Tetragonal Cr2Sn from first principles

This crystal was built from Cr2Al (I4/mmm) by replacing Al by Sn.

We optimised the atoms and lattice with plane-wave PBEsol in our DFT code, keeping the symmetry. For comparison we relaxed it with the hybrid HSE06 (our DFT code), the machine-learned potential PET-OMat-S and mBEEF (VASP).

Computing times, on virtual CPUs of a shared AMD EPYC server
Method | k-points | One run
PBEsol (our DFT code) | 14×14×14 | 28 s on 1 CPU
mBEEF (VASP) | 14×14×14 | not given
r2SCAN (our DFT code) | 14×14×14 | 31 s on 1 CPU
HSE06 (our DFT code) | 11×11×11 | 28 s on 4 CPUs
RPA@r2SCAN (VASP) | n/a | not given
PET-OMat-S | n/a | under 1 s on 1 CPU
One run is the wall time to compute the 3-atom cell from scratch, at fixed geometry with those k-points, plus any analysis of its bands, orbitals and charges, which differs between methods. The RPA's time for a cell covers about twenty starts of its program, on the primitive cell and several k-meshes, which count as one run.

The properties listed below are for a state with no moment on Cr. The Fermi velocity is from interpolated bands, which at times puts it 10 to 20% too low. HSE06 tends to make a metal's bands too wide and its moments too large, so a GGA is often nearer to measurement. mBEEF is a meta-GGA that was fitted to molecules, solids and adsorption together. The density of states is a broadened average over interpolated bands, and can be 20% or more from the value at the Fermi level itself.

The crystal is tetragonal (I4/mmm). Its primitive cell in extended XYZ format, in Å:
3
Lattice="0 -3.0656 0 -3.0656 0 0 1.5328 -1.5328 -4.4593" pbc="T T T"
Sn 0 0 0
Cr -1.533 -1.533 -1.647
Cr 0 -3.066 -2.813

Property | Method and value
Formation energy (eV/atom) | PBEsol gives 0.256, HSE06 gives 1.000, PET-OMat-S gives 0.306, mBEEF gives 0.434
Volume per atom (Å³) | PBEsol gives 13.97, HSE06 gives 14.00, PET-OMat-S gives 14.72, mBEEF gives 13.93
Bulk modulus (GPa) | PBEsol gives 192, HSE06 gives 195, PET-OMat-S gives 108
Density of states at E_F (states/eV per atom) | PBEsol gives 0.84, HSE06 gives 0.51, mBEEF gives 0.77
Shear modulus (GPa) | PBEsol gives 89, HSE06 gives 106, PET-OMat-S gives 56
Debye temperature from elasticity (K) | PBEsol gives 439, HSE06 gives 478, PET-OMat-S gives 349
Highest phonon at Γ (cm⁻¹) | PBEsol gives 332, HSE06 gives 387, PET-OMat-S gives 296
Mean Fermi velocity (10⁵ m/s) | PBEsol gives 3.2, HSE06 gives 4.4, mBEEF gives 3.5

It has no band gap in PBEsol, and the states at the Fermi level are mainly Cr d. It has none in HSE06 either.

At 0 K, PBEsol finds no imaginary vibration at the zone centre. In PBEsol it is unstable against its elements. The RPA's numerical error is about 5 meV per atom in a crystal with a clear gap and 15 in one without, or at times three times that, so it doesn't resolve smaller differences. Its formation energies count from magnetic elements whose own energies can be 0.1 to 0.2 eV per atom off. In RPA@r2SCAN (VASP), at the PBEsol geometry and so with some strain energy, this crystal's formation energy from the elements is 0.194 eV/atom.